Relaxed structures: InGaAsSb

In InGaAsSb, one Sb atom in 9 was replaced by Se or Sn. All runs used one cell of 36 atoms, in which the atoms and the lattice relaxed.

Se substituting for Sb in InGaAsSb (P3m1), 1 in 9, relaxed in PBE (GPAW):
{"group": "R3m", "cell": {"a": 13.145, "c": 21.422}, "sites": [["As", "9b", 0.1103, 0.2205, 0.4534], ["As", "9b", 0.1108, 0.2215, 0.7877], ["As", "9b", 0.1111, 0.2222, 0.1241], ["Ga", "9b", 0.1101, 0.2203, 0.0062], ["Ga", "9b", 0.1108, 0.2215, 0.6707], ["Ga", "9b", 0.1108, 0.2216, 0.336], ["In", "3a", 0, 0, 0.1626], ["In", "3a", 0, 0, 0.4955], ["In", "3a", 0, 0, 0.8287], ["In", "18c", 0.0017, 0.3343, 0.4949], ["Sb", "3a", 0, 0, 0.6285], ["Sb", "3a", 0, 0, 0.9627], ["Sb", "18c", 0.0008, 0.3354, 0.6288], ["Se", "3a", 0, 0, 0.2963]]}

Sn substituting for Sb in InGaAsSb (P3m1), 1 in 9, spin-polarized, relaxed in PBE (GPAW):
{"group": "R3m", "cell": {"a": 13.08, "c": 21.68}, "sites": [["As", "9b", 0.1099, 0.555, 0.1214], ["As", "9b", 0.1105, 0.221, 0.1195], ["As", "9b", 0.1108, 0.5554, 0.4542], ["Ga", "9b", 0.1095, 0.219, 0.3392], ["Ga", "9b", 0.1102, 0.5551, 0.6706], ["Ga", "9b", 0.111, 0.5555, 0.3384], ["In", "3a", 0, 0, 0.1646], ["In", "3a", 0, 0, 0.4958], ["In", "3a", 0, 0, 0.8291], ["In", "18c", 0.0008, 0.3325, 0.1626], ["Sb", "3a", 0, 0, 0.6286], ["Sb", "3a", 0, 0, 0.9616], ["Sb", "18c", 0.0004, 0.3348, 0.9618], ["Sn", "3a", 0, 0, 0.2944]]}
